K2MnF6 (P63mc)

The starting structure is Materials Project mp-560127.

Method
VASP relaxed the atoms and the lattice in PBE+U, with PBE PAW potentials (F, K_sv, Mn_pv), a 520 eV cutoff, Gaussian smearing of 0.05 eV, U = 3.9 eV on Mn d and 5×5×3 k-points along the computed cell's own vectors. r2SCAN was run once at that geometry, with no U, from the same starting spins. The spins are collinear and spin–orbit coupling is left out, so no moment has an orbital part. An atom's moment is the part within a sphere round it, so the atoms' moments needn't add up to the cell's. In a test, such moments on V to Ni lay typically 0.2 to 0.4 μB from measured ordered moments. In a test, a search of spin orders like the one below ended with antiparallel spins for three in four known antiferromagnets, and with parallel ones for seven in eight ferromagnets.

Computing times, on virtual CPUs of a shared server
Method | k-points | Work | Runs | Total CPU time
PBE+U (VASP) | 5×5×3 | 1 cell of 18 atoms, relaxed | 3 | 43 min
r2SCAN (VASP) | 5×5×3 | 1 cell of 18 atoms, fixed geometry | 1 | 58 min
A total includes any relaxation, mostly from another method's geometry, and further runs for band edges, spin states, other properties or references, whose cells and meshes can differ.

The PBE+U formation energy is against the pure elements, each relaxed by the same method but with no U on Mn. It includes the fitted corrections of Wang et al. (2021) that the Materials Project uses: −0.462 eV for each F and −1.668 eV for each Mn. In a test on known compounds, such values lay typically 0.05 eV per atom from measured enthalpies, and over 0.18 in one case of ten. It doesn't show whether the crystal is stable against other compounds.

Structure
The crystal is hexagonal, P63mc (No. 186), with a = 5.836 Å, c = 9.534 Å. These and the sites are of the conventional cell, and the computed one has 18 atoms.

Element | Site | Position | Spin moment in PBE+U (μB) | Spin moment in r2SCAN (μB)
F | 6c | 0.0378, 0.5189, 0.1437 | −0.01 | 0.01
F | 6c | 0.1809, 0.3619, 0.3638 | 0.00 | 0.02
K | 2a | 0, 0, 0.0982 | 0.00 | 0.00
K | 2b | 2/3, 1/3, 0.3721 | 0.00 | 0.00
Mn | 2b | 1/3, 2/3, 0.2571 | 2.97 | 2.82

Results
Net spin moment of the 18-atom cell: PBE+U gives 6.00 μB, r2SCAN gives 6.00 μB
Formation energy: PBE+U gives −2.911 eV/atom
Volume: PBE+U gives 15.62 Å³ per atom

In PBE+U the state given has parallel spins, and a gap at the computed k-points. Its spins started with sizes of 5 μB on Mn. The crystal was first relaxed from a start with parallel spins, and one other pattern of signs was then tried at that geometry. The first state is the one given. The other had antiparallel spins that cancel, and lay within 1 meV per atom of Mn of it, above or below. So small a difference leaves the true order open. The relaxation kept the symmetry of the atoms and their starting spins. Any distortions of under 0.02 Å were then averaged out.

Experiment
The measured lattice constant a is 5.719 Å (quoted by Novita et al., 2023), while PBE+U gives 5.836 Å. The measured lattice constant c is 9.33 Å (quoted by Novita et al., 2023), while PBE+U gives 9.534 Å.